Relaxed structures: Hf5Co2Sb

In Hf5Co2Sb, one Hf atom in 20 (3-fold site) was replaced by Sc, Zr or Mo. All runs used one cell of 32 atoms, in which the atoms and the lattice relaxed.

Hf5Co2Sb (Fmmm), relaxed in r2SCAN:
{"group": "Fmmm", "cell": {"a": 9.906, "b": 9.907, "c": 12.646}, "sites": [["Co", "8g", 0.1341, 0, 0], ["Co", "8h", 0, 0.134, 0.5], ["Hf", "8e", 0.25, 0.25, 0], ["Hf", "16m", 0, 0.1584, 0.1287], ["Hf", "16n", 0.1583, 0, 0.3713], ["Sb", "8f", 0.25, 0.25, 0.25]]}

Hf5Co2Sb (started in Fmmm), relaxed in PBEsol (doubtful: it relaxed to a cell whose proportions differ from the given one's by over 8%):
{"group": "I4/mcm", "cell": {"a": 6.912, "c": 12.607}, "sites": [["Co", "8h", 0.1325, 0.3675, 0.5], ["Hf", "4c", 0, 0, 0], ["Hf", "16l", 0.1584, 0.3416, 0.1314], ["Sb", "4a", 0, 0, 0.25]]}

Sc substituting for Hf (3-fold site) in Hf5Co2Sb (Fmmm), 1 in 20, relaxed in r2SCAN:
32
Lattice="-3.482 3.4868 6.3622 3.4868 -3.482 6.3622 6.9886 6.9886 0.0053" pbc="T T T"
Hf 4.618 5.894 1.647
Hf 2.402 1.108 1.655
Sb 0.001 0.009 3.177
Sb 3.512 3.5 3.188
Hf 2.378 -1.106 4.699
Hf 4.574 1.089 4.693
Hf 1.122 2.391 4.719
Hf 5.891 4.616 4.72
Hf 4.6 8.084 4.728
Hf 2.39 5.874 4.76
Co 4.423 -0.944 6.337
Co 2.541 0.939 6.337
Co 6.052 2.568 6.336
Hf 0.009 0.022 6.363
Hf 6.942 0.042 6.372
Co -0.93 2.554 6.371
Hf -3.462 3.494 6.363
Hf 3.526 3.457 6.372
Co 0.937 4.421 6.361
Co 7.933 4.449 6.363
Co 4.442 6.042 6.365
Co 2.558 7.926 6.365
Hf 2.378 -1.107 7.994
Hf 1.111 2.405 8.017
Hf 5.896 4.62 8.009
Hf 2.378 5.863 7.992
Hf 4.595 8.079 8.005
Sc 4.578 1.094 8.107
Sb 0.011 0.003 9.539
Sb 3.503 3.514 9.55
Hf 2.393 1.124 11.081
Hf 4.618 5.893 11.082

Sc substituting for Hf (3-fold site) in Hf5Co2Sb (Fmmm), 1 in 20, relaxed in PBEsol (doubtful: it relaxed to a cell whose proportions differ from the given one's by over 8%):
32
Lattice="-3.4419 3.4447 6.3428 3.4447 -3.4419 6.3428 6.8924 6.8924 0.003" pbc="T T T"
Hf 2.371 1.092 1.68
Hf 4.553 5.813 1.669
Sb 0.002 0.008 3.168
Sb 3.461 3.455 3.176
Hf 4.516 1.073 4.639
Hf 2.346 -1.097 4.652
Hf 1.106 2.357 4.676
Hf 5.81 4.551 4.672
Hf 2.347 5.79 4.721
Hf 4.535 7.978 4.686
Co 4.353 -0.923 6.325
Hf 0.012 0.018 6.344
Co 2.52 0.91 6.325
Co -0.908 2.536 6.349
Co 5.976 2.533 6.317
Hf -3.426 3.455 6.344
Co 0.912 4.355 6.339
Co 7.815 4.372 6.342
Co 4.372 5.969 6.342
Co 2.526 7.816 6.342
Hf 6.849 0.034 6.35
Hf 3.478 3.405 6.35
Hf 2.342 -1.101 8.008
Hf 1.094 2.372 8.022
Hf 5.815 4.555 8.012
Hf 2.337 5.78 7.989
Hf 4.531 7.975 8.007
Sc 4.514 1.071 8.103
Sb 0.01 0.004 9.511
Sb 3.456 3.463 9.519
Hf 2.359 1.107 11.019
Hf 4.553 5.811 11.015

Zr substituting for Hf (3-fold site) in Hf5Co2Sb (Fmmm), 1 in 20, relaxed in r2SCAN:
32
Lattice="-3.5037 3.5045 6.3303 3.5045 -3.5037 6.3303 7.0062 7.0062 0.0009" pbc="T T T"
Hf 0.001 0.002 0
Hf 2.397 1.109 1.63
Hf 4.616 5.901 1.629
Sb 3.51 3.501 3.165
Sb 7.006 7.005 3.167
Hf 2.398 -1.106 4.698
Hf 4.613 1.108 4.693
Hf 1.113 2.389 4.707
Hf 5.899 4.614 4.703
Hf 2.398 5.902 4.707
Hf 4.615 8.119 4.704
Co 4.437 -0.943 6.319
Hf 0.003 0.002 6.33
Hf 7.006 0.003 6.325
Co 2.561 0.932 6.319
Co -0.941 2.563 6.334
Co 6.066 2.562 6.328
Hf 3.508 3.502 6.325
Co 0.937 4.441 6.327
Co 7.946 4.442 6.334
Co 4.442 6.066 6.33
Co 2.562 7.946 6.33
Hf 2.384 -1.12 7.962
Zr 4.613 1.109 7.993
Hf 1.109 2.397 7.96
Hf 5.901 4.617 7.959
Hf 2.391 5.895 7.953
Hf 4.612 8.116 7.959
Sb 3.501 3.51 9.496
Sb 7.005 7.006 9.497
Hf 2.39 1.114 11.038
Hf 4.615 5.899 11.033

Zr substituting for Hf (3-fold site) in Hf5Co2Sb (Fmmm), 1 in 20, relaxed in PBEsol (doubtful: it relaxed to a cell whose proportions differ from the given one's by over 8%):
32
Lattice="-3.4517 3.4519 6.3138 3.4519 -3.4517 6.3138 6.9175 6.9175 0.0002" pbc="T T T"
Hf 2.362 1.099 1.661
Hf 4.56 5.823 1.659
Sb -0.001 0 3.158
Sb 3.463 3.46 3.156
Hf 2.365 -1.086 4.647
Hf 4.55 1.098 4.641
Hf 1.104 2.357 4.661
Hf 5.82 4.56 4.655
Hf 2.367 5.819 4.664
Hf 4.558 8.01 4.662
Hf 3.452 -3.446 6.314
Co 4.362 -0.913 6.3
Hf 0.006 0.001 6.314
Hf 6.904 0.014 6.31
Co 2.539 0.91 6.3
Co -0.914 2.538 6.318
Co 5.997 2.546 6.307
Hf 3.466 3.452 6.31
Co 0.917 4.369 6.313
Co 7.833 4.382 6.317
Co 4.378 5.995 6.316
Co 2.543 7.83 6.316
Hf 2.353 -1.099 7.98
Zr 4.547 1.095 8.006
Hf 1.099 2.363 7.974
Hf 5.823 4.561 7.973
Hf 2.363 5.815 7.962
Hf 4.558 8.01 7.968
Sb 0 -0.001 9.472
Sb 3.46 3.463 9.47
Hf 2.357 1.104 10.974
Hf 4.56 5.82 10.968

Mo substituting for Hf (3-fold site) in Hf5Co2Sb (Fmmm), 1 in 20, relaxed in r2SCAN:
32
Lattice="-3.4002 3.3718 6.3818 3.3718 -3.4002 6.3818 7.0581 7.0581 -0.0314" pbc="T T T"
Hf 2.36 1.158 1.649
Hf 4.701 5.918 1.68
Sb 3.451 3.581 3.125
Sb 7.052 7.044 3.177
Hf 4.516 1.13 4.498
Hf 2.399 -0.987 4.629
Hf 1.177 2.364 4.724
Hf 5.879 4.671 4.652
Hf 2.419 5.805 4.796
Hf 4.657 8.043 4.767
Co 4.355 -0.725 6.34
Co 2.661 0.969 6.34
Co 6.097 2.711 6.295
Hf 3.339 -3.314 6.383
Hf 0.072 -0.047 6.383
Hf 6.753 0.223 6.419
Co -0.874 2.512 6.395
Hf 3.609 3.367 6.419
Co 0.984 4.37 6.4
Co 7.969 4.583 6.367
Co 4.532 6.009 6.374
Co 2.623 7.918 6.374
Hf 4.68 8.066 7.939
Hf 1.144 2.346 8.031
Hf 2.441 5.827 7.957
Mo 4.363 0.977 8.109
Hf 5.904 4.686 8.062
Hf 2.38 -1.006 8.227
Sb 3.567 3.437 9.506
Sb 7.029 7.037 9.559
Hf 4.656 5.865 11.034
Hf 2.35 1.163 11.106

Mo substituting for Hf (3-fold site) in Hf5Co2Sb (Fmmm), 1 in 20, relaxed in PBEsol (doubtful: it relaxed to a cell whose proportions differ from the given one's by over 8%):
32
Lattice="-3.3606 3.3398 6.3458 3.3398 -3.3606 6.3458 6.979 6.979 -0.0233" pbc="T T T"
Hf 2.329 1.149 1.675
Hf 4.643 5.846 1.697
Sb 3.421 3.541 3.112
Sb 6.964 6.976 3.163
Hf 4.472 1.122 4.467
Hf 2.365 -0.985 4.584
Hf 5.816 4.623 4.609
Hf 1.164 2.343 4.667
Hf 2.387 5.737 4.746
Hf 4.602 7.952 4.723
Hf 3.314 -3.281 6.348
Co 4.302 -0.727 6.312
Hf 0.069 -0.036 6.348
Co 2.624 0.952 6.312
Co 6.038 2.688 6.263
Co 7.87 4.52 6.328
Co 4.47 5.954 6.345
Co 2.604 7.82 6.345
Hf 6.683 0.216 6.389
Co -0.856 2.494 6.359
Hf 3.566 3.333 6.389
Co 0.961 4.311 6.368
Hf 2.413 5.764 7.941
Hf 4.625 7.975 7.937
Hf 1.139 2.318 8.02
Hf 5.835 4.633 8.043
Mo 4.377 1.027 8.108
Hf 2.392 -0.958 8.162
Sb 3.53 3.41 9.457
Sb 6.965 6.954 9.508
Hf 2.333 1.154 11.013
Hf 4.613 5.805 10.955
